Relaxed structures: Ba2LaRuO6

One point defect at a time was put into Ba2LaRuO6: O vacancy; Ba vacancy. The perfect cell has 30 atoms. Its lattice was held, and the atoms relaxed.

A neutral O vacancy in Ba2LaRuO6 (R-3), 30-atom cell, spin-polarized, not the ground state, relaxed in r2SCAN:
29
Lattice="-6.0849 0 0 3.0424 -5.2696 0 0 0 14.6817" pbc="T T T"
Ba 0.059 -3.55 1.194
O -2.851 -3.373 1.276
O -1.729 -0.826 1.327
O -4.499 -1.125 1.405
Ru -2.98 -1.815 2.457
O -1.464 -2.53 3.513
Ba 0.062 -0.118 3.556
O -4.254 -2.813 3.658
O -3.083 -0.254 3.66
La 0.003 -3.579 4.945
O -1.871 -4.501 6.04
Ba -3.108 -1.841 5.972
O -0.075 -1.685 6.295
O 1.124 -4.909 6.85
Ru 2.95 -5.172 7.294
O -3.146 -3.413 8.313
O -4.83 -0.555 8.526
Ba -0.092 -3.33 8.638
La -3.113 -1.635 9.78
O 0.37 -4.875 10.831
O -1.407 -2.656 11.001
Ba -2.972 -5.098 11.117
O -4.664 -2.325 11.189
Ru 0.055 -3.451 12.181
O -1.276 -4.557 13.189
O 1.511 -4.212 13.301
O -0.203 -2.004 13.435
Ba -2.989 -1.769 13.497
La -6.036 -0.02 14.649

A neutral O vacancy in Ba2LaRuO6 (R-3), 30-atom cell, spin-polarized, not the ground state, relaxed in PBEsol:
29
Lattice="-6.0487 0 0 3.0243 -5.2383 0 0 0 14.5033" pbc="T T T"
Ba 0.069 -3.515 1.198
O -2.777 -3.342 1.232
O -1.698 -0.783 1.322
O -4.464 -1.127 1.363
Ru -2.951 -1.809 2.427
O -1.44 -2.519 3.498
Ba -5.959 -0.144 3.511
O -4.23 -2.836 3.599
O -3.092 -0.264 3.641
La 0.024 -3.581 4.901
Ba -3.046 -1.873 5.858
O -1.843 -4.467 6.011
O -0.077 -1.663 6.201
O 1.071 -4.941 6.826
Ru 2.902 -5.143 7.199
O -3.192 -3.404 8.219
O -4.849 -0.558 8.45
Ba -0.063 -3.279 8.547
La -3.095 -1.604 9.631
O 0.375 -4.849 10.682
O -1.405 -2.653 10.856
Ba -2.967 -5.051 10.954
O -4.659 -2.298 11.039
Ru 0.051 -3.42 12.025
O -1.256 -4.522 13
O 1.503 -4.14 13.135
O -0.223 -1.974 13.277
Ba -2.967 -1.754 13.356
La -5.996 -0.015 14.471

A neutral Ba vacancy in Ba2LaRuO6 (R-3), 30-atom cell, spin-polarized, not the ground state, relaxed in r2SCAN:
29
Lattice="-6.0849 0 0 3.0424 -5.2696 0 0 0 14.6817" pbc="T T T"
La 0 0 0.147
Ba 0 -3.513 1.196
O -2.714 -3.236 1.226
O -4.488 -1.301 1.226
O -1.925 -0.732 1.226
Ru -3.042 -1.757 2.428
O -4.303 -2.667 3.459
O -1.624 -2.394 3.459
O -3.2 -0.21 3.459
La 0 -3.513 4.821
Ba -3.042 -1.757 6.068
O 1.523 -4.631 6.295
O -1.73 -4.273 6.295
O 0.207 -1.635 6.295
Ru 0 0 7.315
O -3.25 -3.693 8.479
O -1.262 -0.968 8.479
O -4.616 -0.609 8.479
Ba 0 -3.513 8.567
La -3.042 -1.757 9.798
Ba 0 0 11.04
O 0.23 -5.093 11.15
O -1.484 -2.923 11.15
O 1.253 -2.523 11.15
Ru 0 -3.513 12.283
O -1.265 -4.504 13.401
O 1.491 -4.113 13.401
O -0.226 -1.922 13.401
Ba -3.042 -1.757 13.482

A neutral Ba vacancy in Ba2LaRuO6 (R-3), 30-atom cell, spin-polarized, not the ground state, relaxed in PBEsol:
29
Lattice="-6.0487 0 0 3.0243 -5.2383 0 0 0 14.5033" pbc="T T T"
La 0 0 0.153
Ba 0 -3.492 1.193
O -2.681 -3.22 1.19
O -4.472 -1.306 1.19
O -1.919 -0.712 1.19
Ru -3.024 -1.746 2.394
O -4.27 -2.679 3.443
O -1.594 -2.358 3.443
O -3.21 -0.201 3.443
La 0 -3.492 4.746
Ba -3.024 -1.746 5.914
O 1.497 -4.639 6.231
O -1.741 -4.216 6.231
O 0.244 -1.622 6.231
Ru 0 0 7.233
O -3.272 -3.681 8.399
O -1.225 -0.994 8.399
O -4.576 -0.564 8.399
Ba 0 -3.492 8.462
La -3.024 -1.746 9.672
Ba 0 0 10.888
O 0.263 -5.058 11.003
O -1.488 -2.937 11.003
O 1.225 -2.481 11.003
Ru 0 -3.492 12.131
O -1.241 -4.499 13.233
O 1.493 -4.063 13.233
O -0.252 -1.914 13.233
Ba -3.024 -1.746 13.344
